Relaxed structures: CoIrCl6

Sheets with different numbers of (001) layers were taken from layered CoIrCl6, stacked as in the bulk. Indices refer to the conventional cell of the ordered crystal (C2). Each sheet stands free in vacuum, and its atoms and in-plane lattice relaxed.

A sheet of CoIrCl6 (C2), 1 layer, relaxed in rev-vdW-DF2 (VASP):
8
Lattice="5.8823 0 0 -2.9412 5.0943 0 0 0 15.5747" pbc="T T F"
Cl 0.979 1.82 6.502
Cl -1.854 3.337 6.502
Cl 0.876 5.032 6.502
Ir 2.941 1.698 7.787
Co 0 3.396 7.787
Cl -0.979 1.82 9.073
Cl 1.854 3.337 9.073
Cl -0.876 5.032 9.073

A sheet of CoIrCl6 (C2), 2 layers, relaxed in rev-vdW-DF2 (VASP):
16
Lattice="5.8817 0 0 -2.9409 5.0955 0 0 0 21.1714" pbc="T T F"
Cl 0.984 1.82 6.477
Cl -1.851 3.336 6.476
Cl 0.88 5.033 6.476
Ir 2.946 1.698 7.764
Co 0.006 3.397 7.762
Cl -0.971 1.817 9.047
Cl 1.863 3.344 9.04
Cl -0.872 5.033 9.052
Cl 2.829 1.817 12.124
Cl -0.005 3.344 12.132
Cl 2.73 5.033 12.12
Ir 4.793 1.698 13.408
Co 1.852 3.397 13.409
Cl 0.874 1.82 14.694
Cl 3.708 3.336 14.695
Cl 0.978 5.033 14.695
